ScRhNi2 (P4/mmm)

ScRhNi2 was modelled from ScRhPt2 (P4/mmm) by replacing Pt by Ni.

We optimised the atoms and lattice with plane-wave r2SCAN in our DFT code, keeping the symmetry. For comparison we relaxed it with the hybrid HSE06 (our DFT code) and PBEsol (our DFT code).

Computing times, on virtual CPUs of a shared AMD EPYC server
Method | k-points | One run
r2SCAN (our DFT code) | 10×10×10 | 52 s on 1 CPU
PBEsol (our DFT code) | 10×10×10 | 36 s on 1 CPU
r2SCAN+rVV10 (our DFT code) | 10×10×10 | 43 s on 1 CPU
MS-B86bl (VASP) | 10×10×10 | not given
HSE06 (our DFT code) | 8×8×8 | 38 s on 6 CPUs
PBEsol+DMFT (w2dynamics) | 14×14×14 | not given
One run is the wall time to compute the 4-atom cell from scratch, at fixed geometry with those k-points, plus any analysis of its bands, orbitals and charges, which differs between methods. DMFT's k-points and times are for primitive cells, which can have fewer atoms, and one run covers its bands and all the iterations of its loop.

r2SCAN tends to overstate a metal's moments. HSE06 tends to make a metal's bands too wide and its moments too large, so a GGA is often nearer to measurement. The density of states is a broadened average over interpolated bands, and can be 20% or more from the value at the Fermi level itself. The spins were started parallel, and another order may lie lower.

{"space_group": "P4/mmm (No. 123)", "abc_angstrom": [3.72, 3.72, 3.848], "angles": [90, 90, 90], "sites": [["Sc", "1a", 0, 0, 0], ["Rh", "1c", 0.5, 0.5, 0], ["Ni", "2e", 0, 0.5, 0.5]]}

At 0 K, r2SCAN finds no imaginary vibration at the zone centre, though the machine-learned potential SevenNet-0 finds it unstable, with imaginary vibration in a supercell of 32 atoms (down to 29i cm⁻¹).

Property | r2SCAN | HSE06 | PBEsol
Formation energy (eV/atom) | −0.487 | −0.660 | −0.470
Spin moment per atom (μB) | 0.28 | 0.33 | 0.17
Volume per atom (Å³) | 13.31 | 13.86 | 13.02
Bulk modulus (GPa) | n/a | 143 | 179
Density of states at E_F (states/eV per atom) | 0.69 | 0.22 | 1.10
Shear modulus (GPa) | n/a | n/a | 80

It has no band gap in r2SCAN, and the states at the Fermi level are mainly Ni d and Rh d. It has none in HSE06 either. The machine-learned potential SevenNet-0 disagrees on the shear modulus, giving 40 GPa. LDA in the program VASP disagrees on the spin moment per atom, giving 0.00 μB. Dynamical mean-field theory (PBEsol+DMFT in w2dynamics; U = 8.5 eV and J = 0.93 eV on Ni d; U = 4.5 eV and J = 0.67 eV on Rh d) describes the paramagnet at 600 K. Such results depend on U and J. The paramagnet is a Fermi liquid. It has a mass enhancement of 1.7 and no large unscreened d moment.